Crystal record: AuAgSn4 (C2/m)

AuAgSn4 was built from AuCuSn4 (P4/mmm) by replacing Cu by Ag, then rearranging the Ag and Au atoms into a pattern of space group Imma, then relaxing it anew from a structure of space group P21/c.

Method
The geometry is from r2SCAN (VASP, 450 eV cutoff) under symmetry constraints. Values from PBEsol (VASP) and the machine-learned potential PET-OMat-S follow a separate relaxation.

Computing times, on virtual CPUs of a shared AMD EPYC server
Method | k-points | One run
r2SCAN (VASP) | 5×5×5 | not given
r2SCAN (GPAW) | 5×5×5 | 4.5 min on 8 CPUs
PBEsol (VASP) | 5×5×5 | not given
r2SCAN-L (VASP) | 5×5×5 | not given
PET-OMat-S | n/a | under 1 s on 1 CPU
One run is the wall time to compute the 12-atom cell from scratch, at fixed geometry with those k-points, plus any analysis of its bands, orbitals and charges, which differs between methods.

The cell relaxed into a higher symmetry, space group 12. The cell's proportions changed by 34% as it relaxed. The density of states is a broadened average over interpolated bands, and can be 20% or more from the value at the Fermi level itself.

Structure
The crystal is monoclinic (C2/m). Its 12-atom cell in extended XYZ format, in Å:
12
Lattice="7.2704 0 0.2081 0 5.5482 0 -0.2357 0 7.262" pbc="T T T"
Ag -0.118 2.774 3.631
Ag 0 0 0
Sn 0.984 2.774 1.085
Sn 6.051 2.774 6.385
Sn 6.169 0 2.754
Sn 0.866 0 4.716
Sn 2.607 0 1.139
Sn 4.428 0 6.331
Sn 4.546 2.774 2.7
Sn 2.489 2.774 4.77
Au 3.635 2.774 0.104
Au 3.517 0 3.735

Stability
At 0 K, PET-OMat-S finds no imaginary vibration in a supercell of 24 atoms. In r2SCAN it is unstable against its elements.

Properties
Method | Formation energy (eV/atom) | Volume per atom (Å³) | Bulk modulus (GPa) | Density of states within 0.4 eV of E_F (states/eV per atom)
r2SCAN | 0.031 | 24.43 | n/a | 0.38
PBEsol | −0.079 | 23.74 | n/a | 0.39
PET-OMat-S | −0.052 | 25.28 | 57 | n/a

It has no band gap in r2SCAN. With 6×6×6 k-points in place of 5×5×5, r2SCAN gives a density of states within 0.4 eV of E_F of 0.42 states/eV per atom.